Relaxed structures: Ba2ZrSnO6

Hydrostatic pressure was applied to Ba2ZrSnO6. The atoms and the lattice relaxed at each pressure.

Ba2ZrSnO6 (Fm-3m), at 2 GPa, relaxed in PBEsol (VASP):
{"group": "Fm-3m", "cell": {"a": 8.267}, "sites": [["Ba", "8c", 0.25, 0.25, 0.25], ["O", "24e", 0, 0, 0.2493], ["Sn", "4a", 0, 0, 0], ["Zr", "4b", 0, 0, 0.5]]}

Ba2ZrSnO6 (Fm-3m), at 4 GPa, relaxed in PBEsol (VASP):
{"group": "Fm-3m", "cell": {"a": 8.236}, "sites": [["Ba", "8c", 0.25, 0.25, 0.25], ["O", "24e", 0, 0, 0.2492], ["Sn", "4a", 0, 0, 0], ["Zr", "4b", 0, 0, 0.5]]}
